Relaxed structures: Nb4N3

In Nb4N3, one Nb atom in 20 (5-fold site) was replaced by Fe or Co. All runs used one cell of 35 atoms, in which the atoms and the lattice relaxed.

Fe substituting for Nb (5-fold site) in Nb4N3 (I4/mmm), 1 in 20, spin-polarized, relaxed in r2SCAN:
{"group": "I4", "cell": {"a": 9.803, "c": 8.615}, "sites": [["Fe", "2a", 0, 0, 0.2957], ["N", "2a", 0, 0, 0.9948], ["N", "4b", 0, 0.5, 0.2489], ["N", "8c", 0.0996, 0.1971, 0.2464], ["N", "8c", 0.1002, 0.6997, 0.501], ["N", "8c", 0.1017, 0.1992, 0.7477], ["Nb", "2a", 0, 0, 0.7372], ["Nb", "4b", 0, 0.5, 0.4993], ["Nb", "8c", 0.0977, 0.6993, 0.7601], ["Nb", "8c", 0.0986, 0.7011, 0.2426], ["Nb", "8c", 0.1003, 0.1976, 0.9994], ["Nb", "8c", 0.1006, 0.2009, 0.4968]]}

Fe substituting for Nb (5-fold site) in Nb4N3 (I4/mmm), 1 in 20, spin-polarized, relaxed in PBEsol:
{"group": "I4", "cell": {"a": 9.724, "c": 8.576}, "sites": [["Fe", "2a", 0, 0, 0.284], ["N", "2a", 0, 0, 0.0015], ["N", "4b", 0, 0.5, 0.2493], ["N", "8c", 0.0993, 0.197, 0.2465], ["N", "8c", 0.1, 0.7001, 0.5009], ["N", "8c", 0.102, 0.1995, 0.7471], ["Nb", "2a", 0, 0, 0.747], ["Nb", "4b", 0, 0.5, 0.4996], ["Nb", "8c", 0.0972, 0.6994, 0.7538], ["Nb", "8c", 0.0986, 0.7019, 0.2489], ["Nb", "8c", 0.0998, 0.1995, 0.4962], ["Nb", "8c", 0.1004, 0.1979, 0.999]]}

Fe substituting for Nb (5-fold site) in Nb4N3 (I4/mmm), 1 in 20, spin-polarized, relaxed in r2SCAN+rVV10:
{"group": "I4", "cell": {"a": 9.784, "c": 8.598}, "sites": [["Fe", "2a", 0, 0, 0.2947], ["N", "2a", 0, 0, 0.9954], ["N", "4b", 0, 0.5, 0.249], ["N", "8c", 0.0994, 0.1969, 0.2465], ["N", "8c", 0.1001, 0.6997, 0.501], ["N", "8c", 0.1017, 0.1992, 0.7477], ["Nb", "2a", 0, 0, 0.7375], ["Nb", "4b", 0, 0.5, 0.4994], ["Nb", "8c", 0.0978, 0.6993, 0.76], ["Nb", "8c", 0.0986, 0.7011, 0.2425], ["Nb", "8c", 0.1003, 0.1977, 0.9994], ["Nb", "8c", 0.1006, 0.2007, 0.4968]]}

Fe substituting for Nb (5-fold site) in Nb4N3 (I4/mmm), 1 in 20, spin-polarized, relaxed in HSE06:
{"group": "I4", "cell": {"a": 9.751, "c": 8.552}, "sites": [["Fe", "2a", 0, 0, 0.2922], ["N", "2a", 0, 0, 0.9948], ["N", "4b", 0, 0.5, 0.2491], ["N", "8c", 0.1001, 0.1976, 0.247], ["N", "8c", 0.1002, 0.6994, 0.5007], ["N", "8c", 0.1019, 0.1986, 0.7481], ["Nb", "2a", 0, 0, 0.7365], ["Nb", "4b", 0, 0.5, 0.4994], ["Nb", "8c", 0.0973, 0.6991, 0.7602], ["Nb", "8c", 0.0987, 0.6997, 0.2419], ["Nb", "8c", 0.1007, 0.1976, 0], ["Nb", "8c", 0.1009, 0.2011, 0.497]]}

Co substituting for Nb (5-fold site) in Nb4N3 (I4/mmm), 1 in 20, spin-polarized, relaxed in r2SCAN:
{"group": "I4", "cell": {"a": 9.805, "c": 8.603}, "sites": [["Co", "2a", 0, 0, 0.2916], ["N", "2a", 0, 0, 0.9969], ["N", "4b", 0, 0.5, 0.2495], ["N", "8c", 0.0998, 0.7001, 0.5006], ["N", "8c", 0.1004, 0.198, 0.247], ["N", "8c", 0.1027, 0.1987, 0.7474], ["Nb", "2a", 0, 0, 0.7385], ["Nb", "4b", 0, 0.5, 0.4998], ["Nb", "8c", 0.0962, 0.6993, 0.7603], ["Nb", "8c", 0.0981, 0.7011, 0.2419], ["Nb", "8c", 0.1009, 0.2012, 0.4965], ["Nb", "8c", 0.1011, 0.1976, 0.9999]]}

Co substituting for Nb (5-fold site) in Nb4N3 (I4/mmm), 1 in 20, spin-polarized, relaxed in PBEsol:
{"group": "I4", "cell": {"a": 9.721, "c": 8.57}, "sites": [["Co", "2a", 0, 0, 0.2793], ["N", "2a", 0, 0, 0.0023], ["N", "4b", 0, 0.5, 0.2496], ["N", "8c", 0.0993, 0.1962, 0.2474], ["N", "8c", 0.0999, 0.7002, 0.5008], ["N", "8c", 0.1025, 0.1992, 0.7471], ["Nb", "2a", 0, 0, 0.7471], ["Nb", "4b", 0, 0.5, 0.5], ["Nb", "8c", 0.096, 0.6994, 0.7538], ["Nb", "8c", 0.098, 0.7012, 0.2485], ["Nb", "8c", 0.0997, 0.1991, 0.496], ["Nb", "8c", 0.1012, 0.1978, 0.9996]]}

Co substituting for Nb (5-fold site) in Nb4N3 (I4/mmm), 1 in 20, spin-polarized, relaxed in r2SCAN+rVV10:
{"group": "I4", "cell": {"a": 9.786, "c": 8.587}, "sites": [["Co", "2a", 0, 0, 0.2907], ["N", "2a", 0, 0, 0.9975], ["N", "4b", 0, 0.5, 0.2495], ["N", "8c", 0.0998, 0.7001, 0.5006], ["N", "8c", 0.1003, 0.1978, 0.2471], ["N", "8c", 0.1026, 0.1987, 0.7475], ["Nb", "2a", 0, 0, 0.7387], ["Nb", "4b", 0, 0.5, 0.4998], ["Nb", "8c", 0.0964, 0.6993, 0.7602], ["Nb", "8c", 0.0982, 0.7011, 0.2419], ["Nb", "8c", 0.1008, 0.201, 0.4965], ["Nb", "8c", 0.1011, 0.1977, 0.9999]]}

Co substituting for Nb (5-fold site) in Nb4N3 (I4/mmm), 1 in 20, spin-polarized, relaxed in HSE06:
{"group": "I4", "cell": {"a": 9.753, "c": 8.542}, "sites": [["Co", "2a", 0, 0, 0.2925], ["N", "2a", 0, 0, 0.9952], ["N", "4b", 0, 0.5, 0.2501], ["N", "8c", 0.0999, 0.6998, 0.5003], ["N", "8c", 0.1013, 0.1993, 0.2472], ["N", "8c", 0.1029, 0.1982, 0.7477], ["Nb", "2a", 0, 0, 0.7365], ["Nb", "4b", 0, 0.5, 0.0003], ["Nb", "8c", 0.0958, 0.6993, 0.76], ["Nb", "8c", 0.0981, 0.7007, 0.2414], ["Nb", "8c", 0.1013, 0.1974, 0.0002], ["Nb", "8c", 0.1015, 0.2021, 0.4969]]}
